Relaxed structures from a DFT study of interstitial B in CdSe (P63mc)

They can include metastable forms and reference structures, such as a clean host or a free molecule. Learned potentials proposed many of the starting structures, and made any amorphous part.

A periodic cell (BCd24Se24, charge +1), relaxed in HSE06:
49
Lattice="8.6326 0 -7.0431 -4.3163 7.476 -7.0431 4.3163 7.476 7.0431" pbc="T T T"
Cd 4.397 5.007 -10.576
Cd 1.962 8.608 -10.19
Cd 6.667 8.565 -10.199
Se 4.326 9.919 -10.078
Se 4.315 4.959 -7.933
Se 6.564 8.499 -7.599
Se 1.919 8.67 -7.595
Cd 6.583 5.915 -6.993
Cd 2.1 6.096 -7.004
Cd 4.291 9.915 -7.046
Cd 8.585 2.413 -5.472
Se 4.435 2.42 -4.515
Se -2.144 6.304 -4.501
Se 2.182 6.143 -4.372
Se 6.55 6.092 -4.355
Se 4.331 9.933 -4.384
Se -0.101 9.95 -4.354
Se 8.687 9.981 -4.379
Se 6.559 13.783 -4.362
Cd -0.043 4.881 -3.77
Cd 6.522 8.65 -3.643
Cd 2.125 8.688 -3.635
Cd 4.367 12.468 -3.637
Cd 4.346 4.883 -3.539
Cd 8.688 5.139 -3.171
Se 1.749 1.439 -1.105
Se -0.04 4.465 -1.103
Se 11.18 8.887 -1.134
Se 2.095 8.553 -0.972
Se 6.578 8.698 -0.978
Se 4.228 12.495 -0.974
Se 4.323 4.911 -0.895
Se -0.037 12.422 -0.894
B -0.031 2.433 -0.571
Se 8.734 5.116 -0.569
Cd 4.295 9.909 -0.325
Cd 2.052 6.012 -0.16
Cd 8.798 9.915 -0.159
Cd 2.062 13.811 -0.141
Cd 6.424 6.254 0.022
Cd 10.945 6.431 0.039
Cd 0.07 9.933 0.032
Cd 3.99 2.471 0.053
Se 4.338 9.925 2.317
Se 2.091 6.118 2.524
Se 6.449 6.211 2.658
Cd 2.248 8.651 3.236
Cd 6.482 8.767 3.269
Cd 4.279 4.99 3.506

A periodic cell (BCd24Se24, net moment 1 μB), relaxed in HSE06:
49
Lattice="8.6326 0 -7.0431 -4.3163 7.476 -7.0431 4.3163 7.476 7.0431" pbc="T T T"
Cd 4.296 5.049 -10.568
Se 4.304 4.986 -7.93
Se 2.143 8.689 -7.891
Se 6.453 8.728 -7.933
Cd 4.3 2.512 -7.035
Cd 2.142 6.207 -7.039
Cd 6.443 6.231 -7.037
Cd 0.01 9.941 -7.005
Cd 4.26 9.963 -7.042
Cd 8.626 9.952 -7.049
Cd 6.494 13.703 -6.953
Se -2.133 6.186 -4.464
Se 4.365 2.515 -4.417
Se 2.192 6.262 -4.4
Se 6.402 6.341 -4.401
Se 0.254 9.978 -4.362
Se 4.432 10.046 -4.4
Se 8.681 10.035 -4.407
Se 6.493 13.851 -4.331
B 8.289 2.818 -4.072
Cd 0.046 5 -3.578
Cd 6.644 1.452 -3.495
Cd 4.313 4.979 -3.516
Cd -1.756 8.544 -3.456
Cd 2.382 8.722 -3.46
Cd 6.555 8.804 -3.484
Cd 4.351 12.536 -3.531
Cd 8.447 5.04 -3.388
Se 2.254 1.189 -1.028
Se -0.038 5.019 -0.939
Se 4.273 4.952 -0.861
Se 10.742 8.691 -0.899
Se -0.031 12.449 -0.866
Se 4.316 12.426 -0.882
Se 8.63 5.012 -0.765
Se 2.155 8.668 -0.83
Se 6.468 8.71 -0.848
Cd 0.011 2.435 -0.466
Cd 2.149 13.693 -0.073
Cd 6.418 6.205 0.013
Cd 4.296 9.946 0.014
Cd 2.125 6.168 0.078
Se 1.221 2.776 1.951
Se 6.442 6.193 2.645
Se 2.075 6.238 2.709
Se 4.351 9.967 2.66
Cd 6.554 8.696 3.38
Cd 4.245 4.997 3.527
Cd 2.176 8.727 3.486

A periodic cell (BCd24Se24, charge -1), relaxed in HSE06:
49
Lattice="8.6326 0 -7.0431 -4.3163 7.476 -7.0431 4.3163 7.476 7.0431" pbc="T T T"
Cd 2.613 8.797 -10.617
Se 6.473 8.743 -8.01
Se 4.289 4.972 -7.935
Se 2.168 8.676 -7.924
Cd 6.414 6.275 -7.05
Cd 4.277 10.004 -7.111
Cd 4.334 2.517 -6.97
Cd 2.143 6.223 -7.024
Cd 0.037 9.916 -6.985
Cd 6.434 13.673 -6.989
Se -2.153 6.118 -4.465
Se 4.479 2.485 -4.369
Se 2.144 6.235 -4.38
Se 6.162 6.549 -4.442
Se 8.739 10.016 -4.429
Se 4.451 10.097 -4.446
Se 6.436 13.765 -4.356
Se 0.358 9.981 -4.349
B 8.329 2.916 -4.14
Cd 2.306 1.262 -3.657
Cd 8.1 5.032 -3.579
Cd -1.713 8.502 -3.557
Cd 4.273 4.942 -3.5
Cd 0.016 4.974 -3.508
Cd 2.471 8.696 -3.462
Cd 8.572 12.49 -3.536
Cd 4.244 12.55 -3.523
Cd 6.579 8.932 -3.436
Se 2.268 1.187 -1.027
Se -0.067 5.004 -0.879
Se 8.59 5.039 -0.878
Se -0.046 12.442 -0.873
Se 4.309 12.424 -0.874
Se 4.261 4.943 -0.84
Se 2.189 8.635 -0.831
Se 6.493 8.73 -0.815
Se 10.791 8.706 -0.847
Cd 0.053 2.418 -0.233
Cd 2.136 13.695 -0.076
Cd 6.428 6.189 0.022
Cd 0.011 9.93 -0.045
Cd 4.299 9.946 0.037
Cd 2.113 6.134 0.148
Se 1.4 2.801 1.999
Se 6.364 6.233 2.652
Se 4.381 9.963 2.676
Se 1.985 6.251 2.754
Cd 4.148 4.981 3.507
Cd 2.228 8.71 3.536

A periodic cell (BCd24Se24, charge +2, net moment 1 μB), relaxed in HSE06:
49
Lattice="8.6326 0 -7.0431 -4.3163 7.476 -7.0431 4.3163 7.476 7.0431" pbc="T T T"
B 4.352 7.508 -11.911
Se 4.282 4.951 -7.812
Se 2.14 8.732 -7.819
Se 6.488 8.714 -7.823
Cd 2.122 6.223 -7.045
Cd 6.448 6.211 -7.038
Cd 4.319 9.959 -7.037
Se 6.924 13.968 -4.463
Se 8.665 2.074 -4.449
Se 4.249 2.561 -4.42
Se 6.478 6.17 -4.399
Se 2.104 6.295 -4.403
Se -2.53 6.492 -4.427
Se 8.661 9.88 -4.416
Se 0.137 10.05 -4.417
Se 4.42 9.992 -4.396
Cd 2.126 1.304 -3.529
Cd 4.261 5.04 -3.525
Cd 6.522 8.657 -3.504
Cd 2.254 8.772 -3.504
Cd 0.214 4.855 -3.379
Cd 8.651 5.149 -3.4
Cd 4.072 12.336 -3.367
Cd 6.263 1.406 -3.335
Cd -1.875 8.898 -3.334
Cd 8.656 12.201 -3.329
Se 2.171 1.27 -0.908
Se 4.295 4.988 -0.895
Se 2.161 8.699 -0.88
Se 6.45 8.703 -0.88
Se 10.746 8.702 -0.913
Se 0.003 12.422 -0.909
Se -0.036 4.946 -0.811
Se 8.643 4.969 -0.816
Se 4.269 12.472 -0.797
Cd -0.03 2.402 -0.072
Cd 10.835 6.23 -0.066
Cd 4.279 2.525 -0.002
Cd 2.144 6.216 -0.029
Cd 6.443 6.216 -0.045
Cd 4.304 9.941 -0.021
Cd 8.604 9.9 -0.004
Cd 0.042 9.963 -0.003
Cd 2.074 13.755 -0.044
Se 2.182 6.144 2.616
Se 6.539 6.304 2.605
Se 4.261 9.975 2.625
Cd 4.406 5.05 3.511
Cd 2.169 8.629 3.506

A periodic cell (BCd24Se24, charge +3), relaxed in DD-RSH-CAM:
49
Lattice="8.6326 0 -7.0431 -4.3163 7.476 -7.0431 4.3163 7.476 7.0431" pbc="T T T"
B 4.346 7.495 -11.565
Se 6.483 8.718 -7.863
Se 4.292 4.942 -7.838
Se 2.121 8.718 -7.846
Cd 2.139 6.215 -7.066
Cd 6.443 6.222 -7.073
Cd 4.301 9.945 -7.086
Se 6.962 13.982 -4.454
Se 8.662 1.994 -4.44
Se 4.206 2.593 -4.428
Se 6.461 6.208 -4.432
Se 2.128 6.296 -4.425
Se -2.571 6.515 -4.438
Se 8.659 9.828 -4.426
Se 4.409 9.988 -4.442
Se 0.194 10.077 -4.429
Cd 2.13 1.285 -3.505
Cd 4.288 5.066 -3.515
Cd 2.277 8.747 -3.5
Cd 6.479 8.682 -3.501
Cd -1.797 8.938 -3.353
Cd 6.184 1.429 -3.345
Cd 0.382 4.782 -3.319
Cd 8.641 5.415 -3.336
Cd 8.674 12.122 -3.339
Cd 3.94 12.247 -3.328
Se 2.16 1.258 -0.882
Se 4.291 4.979 -0.896
Se 2.156 8.7 -0.885
Se 6.44 8.694 -0.885
Se 10.736 8.704 -0.899
Se -0.001 12.414 -0.894
Se -0.022 4.948 -0.785
Se 8.628 4.985 -0.799
Se 4.277 12.443 -0.786
Cd -0.042 2.418 -0.115
Cd 10.826 6.224 -0.116
Cd 2.102 13.723 -0.112
Cd 4.276 2.521 0
Cd 2.162 6.228 -0.021
Cd 6.418 6.219 -0.021
Cd 0.031 9.946 -0.002
Cd 4.299 9.914 -0.001
Cd 8.582 9.899 -0.004
Se 2.203 6.173 2.619
Se 6.525 6.309 2.62
Se 4.281 9.971 2.638
Cd 4.39 5.062 3.528
Cd 2.199 8.652 3.517

A periodic cell (BCd24Se24, charge +2, net moment 1 μB), relaxed in DD-RSH-CAM:
49
Lattice="8.6326 0 -7.0431 -4.3163 7.476 -7.0431 4.3163 7.476 7.0431" pbc="T T T"
Cd 4.381 5.002 -10.576
Se 4.341 9.942 -10.277
Cd 1.988 8.605 -10.219
Se 4.286 4.961 -7.937
Se 6.53 8.519 -7.634
Se 1.959 8.675 -7.631
Cd 6.504 5.957 -6.985
Cd 2.096 6.115 -6.978
Cd 4.288 9.906 -7.022
Cd 6.614 13.807 -6.991
Cd 8.594 2.432 -5.657
Se 4.442 2.437 -4.492
Se -2.154 6.298 -4.483
Se 6.54 6.115 -4.362
Se -0.078 9.949 -4.361
Se 4.335 9.94 -4.369
Se 6.552 13.773 -4.365
Se 2.187 6.165 -4.346
Se 8.678 9.972 -4.345
Cd -0.032 4.911 -3.797
Cd 2.141 8.706 -3.604
Cd 6.506 8.659 -3.607
Cd 4.377 12.461 -3.607
Cd 4.351 4.905 -3.534
Cd 8.669 5.17 -3.187
Cd -1.949 8.577 -3.183
Se 1.742 1.426 -1.057
Se -0.038 4.462 -1.056
Se 11.178 8.887 -1.077
Se 4.334 4.921 -0.894
Se 2.088 8.568 -0.942
Se 6.558 8.676 -0.943
Se -0.043 12.384 -0.89
Se 4.242 12.485 -0.946
B -0.025 2.427 -0.835
Se 8.711 5.07 -0.592
Cd 4.29 9.906 -0.283
Cd 2.113 6.054 -0.119
Cd 8.718 9.948 -0.118
Cd 2.059 13.717 -0.106
Cd 4.07 2.501 0.058
Cd 6.43 6.235 0.061
Cd 0.043 9.908 0.068
Se 4.345 9.93 2.38
Se 2.107 6.12 2.55
Se 6.462 6.208 2.695
Cd 2.238 8.653 3.215
Cd 6.506 8.757 3.24
Cd 4.29 4.976 3.515

A periodic cell (BCd24Se24, charge +1), relaxed in DD-RSH-CAM:
49
Lattice="8.6326 0 -7.0431 -4.3163 7.476 -7.0431 4.3163 7.476 7.0431" pbc="T T T"
Cd 4.398 5.008 -10.576
Cd 1.961 8.608 -10.181
Cd 6.666 8.564 -10.19
Se 4.326 9.919 -10.071
Se 4.315 4.96 -7.932
Se 6.565 8.497 -7.588
Se 1.917 8.67 -7.584
Cd 6.585 5.913 -6.993
Cd 2.1 6.095 -7.002
Cd 4.291 9.915 -7.048
Cd 8.584 2.412 -5.469
Se 4.442 2.419 -4.519
Se -2.147 6.311 -4.506
Se 2.182 6.142 -4.369
Se 6.553 6.086 -4.355
Se 4.331 9.933 -4.385
Se -0.107 9.95 -4.354
Se 8.688 9.982 -4.376
Se 6.562 13.788 -4.362
Cd -0.046 4.883 -3.774
Cd 6.522 8.647 -3.646
Cd 2.123 8.69 -3.639
Cd 4.37 12.469 -3.641
Cd 4.346 4.882 -3.539
Cd 8.689 5.139 -3.162
Se 1.746 1.441 -1.11
Se -0.04 4.461 -1.107
Se 11.182 8.888 -1.138
Se 2.095 8.552 -0.973
Se 6.58 8.698 -0.98
Se 4.227 12.497 -0.976
Se 4.324 4.91 -0.895
Se -0.038 12.422 -0.893
B -0.031 2.433 -0.575
Se 8.735 5.118 -0.557
Cd 4.296 9.91 -0.331
Cd 2.05 6.011 -0.165
Cd 8.801 9.914 -0.164
Cd 2.062 13.815 -0.145
Cd 6.422 6.255 0.024
Cd 10.947 6.434 0.039
Cd 0.071 9.934 0.034
Cd 3.987 2.471 0.053
Se 4.338 9.925 2.313
Se 2.087 6.113 2.519
Se 6.449 6.211 2.661
Cd 2.248 8.648 3.232
Cd 6.485 8.769 3.265
Cd 4.277 4.99 3.506

A periodic cell (BCd24Se24, net moment 1 μB), relaxed in DD-RSH-CAM:
49
Lattice="8.6326 0 -7.0431 -4.3163 7.476 -7.0431 4.3163 7.476 7.0431" pbc="T T T"
Cd 4.297 5.048 -10.568
Se 4.305 4.986 -7.93
Se 2.141 8.69 -7.888
Se 6.45 8.729 -7.935
Cd 8.625 9.952 -7.05
Cd 4.3 2.512 -7.037
Cd 2.142 6.206 -7.04
Cd 6.443 6.233 -7.037
Cd 0.007 9.941 -7.003
Cd 4.261 9.963 -7.04
Cd 6.494 13.703 -6.955
Se -2.135 6.186 -4.465
Se 4.366 2.517 -4.42
Se 2.191 6.263 -4.4
Se 6.401 6.341 -4.401
Se 0.259 9.977 -4.361
Se 4.436 10.047 -4.399
Se 8.681 10.036 -4.408
Se 6.493 13.847 -4.332
B 8.29 2.817 -4.074
Cd 0.044 5.001 -3.58
Cd 6.636 1.445 -3.492
Cd 4.312 4.98 -3.515
Cd -1.756 8.546 -3.458
Cd 2.385 8.722 -3.459
Cd 6.557 8.804 -3.483
Cd 4.349 12.537 -3.53
Cd 8.453 5.049 -3.389
Se 2.256 1.187 -1.031
Se -0.04 5.021 -0.94
Se 4.273 4.951 -0.86
Se 10.743 8.691 -0.897
Se -0.031 12.449 -0.866
Se 4.316 12.424 -0.881
Se 8.63 5.011 -0.765
Se 2.154 8.665 -0.828
Se 6.467 8.71 -0.846
Cd 0.015 2.436 -0.467
Cd 2.149 13.693 -0.073
Cd 6.418 6.205 0.013
Cd 4.294 9.946 0.016
Cd 2.123 6.166 0.078
Se 1.223 2.781 1.951
Se 6.439 6.19 2.645
Se 2.076 6.24 2.709
Se 4.352 9.966 2.663
Cd 6.556 8.694 3.378
Cd 4.244 4.994 3.527
Cd 2.174 8.729 3.487

A periodic cell (BCd24Se24, charge -1), relaxed in DD-RSH-CAM:
49
Lattice="8.6326 0 -7.0431 -4.3163 7.476 -7.0431 4.3163 7.476 7.0431" pbc="T T T"
Cd 2.609 8.791 -10.614
Se 6.471 8.744 -8.012
Se 4.289 4.971 -7.935
Se 2.164 8.678 -7.922
Cd 6.412 6.276 -7.05
Cd 4.278 10.003 -7.111
Cd 4.336 2.516 -6.971
Cd 2.143 6.223 -7.025
Cd 0.033 9.917 -6.982
Cd 6.434 13.672 -6.992
Se -2.155 6.119 -4.466
Se 4.486 2.484 -4.368
Se 2.141 6.234 -4.38
Se 6.157 6.552 -4.442
Se 8.74 10.017 -4.431
Se 4.454 10.099 -4.447
Se 6.433 13.759 -4.359
Se 0.366 9.979 -4.346
B 8.333 2.917 -4.141
Cd 2.308 1.26 -3.66
Cd 8.109 5.045 -3.581
Cd -1.711 8.505 -3.558
Cd 4.271 4.942 -3.5
Cd 0.013 4.973 -3.509
Cd 2.477 8.693 -3.461
Cd 8.572 12.49 -3.536
Cd 4.24 12.551 -3.522
Cd 6.581 8.933 -3.435
Se 2.27 1.186 -1.031
Se -0.07 5.006 -0.879
Se 8.59 5.038 -0.88
Se -0.045 12.442 -0.874
Se 4.31 12.422 -0.873
Se 4.261 4.943 -0.84
Se 2.188 8.63 -0.829
Se 6.492 8.73 -0.812
Se 10.792 8.707 -0.844
Cd 0.057 2.42 -0.236
Cd 2.136 13.695 -0.077
Cd 6.428 6.189 0.022
Cd 0.011 9.93 -0.047
Cd 4.297 9.945 0.039
Cd 2.111 6.13 0.15
Se 1.405 2.808 1.999
Se 6.358 6.23 2.653
Se 4.383 9.962 2.678
Se 1.984 6.256 2.757
Cd 4.143 4.976 3.506
Cd 2.227 8.714 3.539

A periodic cell (BCd24Se24, charge +2, net moment 1 μB), relaxed in DD-RSH-CAM:
49
Lattice="8.6326 0 -7.0431 -4.3163 7.476 -7.0431 4.3163 7.476 7.0431" pbc="T T T"
B 4.351 7.504 -11.883
Se 4.276 4.947 -7.81
Se 2.137 8.728 -7.819
Se 6.49 8.712 -7.83
Cd 2.112 6.217 -7.045
Cd 6.444 6.21 -7.037
Cd 4.318 9.958 -7.041
Se 8.667 2.083 -4.428
Se 4.245 2.569 -4.423
Se 6.487 6.158 -4.395
Se 2.085 6.302 -4.4
Se -2.516 6.486 -4.401
Se 8.67 9.872 -4.421
Se 4.439 10.011 -4.4
Se 0.155 10.064 -4.42
Se 6.911 13.96 -4.436
Cd 2.12 1.314 -3.525
Cd 4.252 5.054 -3.533
Cd 6.524 8.648 -3.51
Cd 2.276 8.781 -3.511
Cd 0.155 4.889 -3.395
Cd 8.659 5.093 -3.417
Cd 4.133 12.379 -3.39
Cd 6.253 1.412 -3.336
Cd -1.855 8.914 -3.34
Cd 8.663 12.187 -3.328
Se 2.162 1.259 -0.899
Se 4.29 4.983 -0.905
Se 2.16 8.694 -0.888
Se 6.447 8.703 -0.887
Se 10.749 8.691 -0.911
Se -0.007 12.428 -0.905
Se -0.044 4.939 -0.814
Se 8.64 4.968 -0.824
Se 4.259 12.47 -0.806
Cd -0.035 2.403 -0.058
Cd 4.271 2.519 -0.004
Cd 2.138 6.21 -0.038
Cd 6.438 6.213 -0.049
Cd 10.822 6.224 -0.04
Cd 4.302 9.941 -0.021
Cd 8.607 9.892 -0.009
Cd 0.044 9.965 -0.01
Cd 2.071 13.744 -0.025
Se 2.182 6.13 2.609
Se 6.558 6.318 2.601
Se 4.254 9.989 2.626
Cd 4.42 5.068 3.513
Cd 2.178 8.615 3.502

A periodic cell (BCd24Se24, charge +1), relaxed in DD-RSH-CAM:
49
Lattice="8.6326 0 -7.0431 -4.3163 7.476 -7.0431 4.3163 7.476 7.0431" pbc="T T T"
Cd 4.226 5.18 -10.716
Cd 6.175 8.74 -10.513
Cd 2.179 8.773 -8.991
Se 4.21 5.087 -8.028
Se 6.333 8.743 -7.874
Cd 6.391 6.226 -7.055
Cd -2.162 6.337 -7.055
Cd 2.174 6.051 -6.653
Cd -0.196 10.072 -6.657
Cd 4.484 10.134 -6.643
Se 2.161 8.753 -6.547
Se 4.747 2.324 -4.633
Se 8.245 2.286 -4.643
Se 6.469 14.222 -4.636
Se 8.604 10.123 -4.491
Se -2.14 6.3 -4.408
Se 6.46 6.274 -4.408
B 6.493 1.297 -4.099
Se 2.268 6.096 -4.053
Se -0.215 10.013 -4.06
Se 4.441 10.206 -4.05
Cd 2.359 1.297 -3.684
Cd 8.562 4.868 -3.679
Cd 4.5 4.783 -3.47
Cd -0.047 4.955 -3.474
Cd 2.169 8.776 -3.517
Cd 6.585 8.757 -3.473
Cd 4.46 12.793 -3.47
Se 10.787 8.748 -1.209
Se 2.273 1.317 -0.995
Se 8.607 4.89 -0.99
Se 4.377 4.908 -0.83
Se -0.06 5 -0.84
Se 6.506 8.716 -0.84
Se 2.15 8.756 -0.847
Se 0.008 12.537 -0.846
Se 4.362 12.611 -0.832
Cd -0.009 2.433 -0.273
Cd 10.713 6.306 -0.262
Cd 8.708 10.03 -0.259
Cd 2.181 6.215 -0.116
Cd -0.068 9.99 -0.113
Cd 4.335 10.052 -0.116
Cd 6.528 6.211 -0.013
Se 2.087 6.189 2.546
Se 4.452 9.997 2.55
Se 6.496 6.25 2.633
Cd 2.176 8.772 3.19
Cd 4.282 5.114 3.562
